Relaxed structures: RuSi

Biaxial strain was applied to RuSi in the (001) plane. Positive strain is tensile. The atoms and the rest of the lattice relaxed, so that the only stress is the imposed one.

RuSi (P213), -1.5% biaxial strain in the (001) plane, relaxed in PBEsol:
{"group": "P2_12_12_1", "cell": {"a": 4.619, "b": 4.619, "c": 4.772}, "sites": [["Ru", "4a", 0.1353, 0.1298, 0.1315], ["Si", "4a", 0.16, 0.3422, 0.6658]]}

RuSi (P213), -0.75% biaxial strain in the (001) plane, relaxed in PBEsol:
{"group": "P2_12_12_1", "cell": {"a": 4.654, "b": 4.654, "c": 4.73}, "sites": [["Ru", "4a", 0.1332, 0.1306, 0.1314], ["Si", "4a", 0.1609, 0.3401, 0.6637]]}

RuSi (P213), +0.75% biaxial strain in the (001) plane, relaxed in PBEsol:
{"group": "P2_12_12_1", "cell": {"a": 4.652, "b": 4.725, "c": 4.725}, "sites": [["Ru", "4a", 0.131, 0.1291, 0.1316], ["Si", "4a", 0.16, 0.3375, 0.6634]]}

RuSi (P213), +1.5% biaxial strain in the (001) plane, relaxed in PBEsol:
{"group": "P2_12_12_1", "cell": {"a": 4.619, "b": 4.76, "c": 4.76}, "sites": [["Ru", "4a", 0.1307, 0.1269, 0.1316], ["Si", "4a", 0.1584, 0.3367, 0.665]]}

RuSi (P213), +1.5% biaxial strain in the (001) plane, other dimensions held, relaxed in PBEsol:
{"group": "P2_12_12_1", "cell": {"a": 4.69, "b": 4.76, "c": 4.76}, "sites": [["Ru", "4a", 0.1289, 0.127, 0.1294], ["Si", "4a", 0.1608, 0.3366, 0.6644]]}
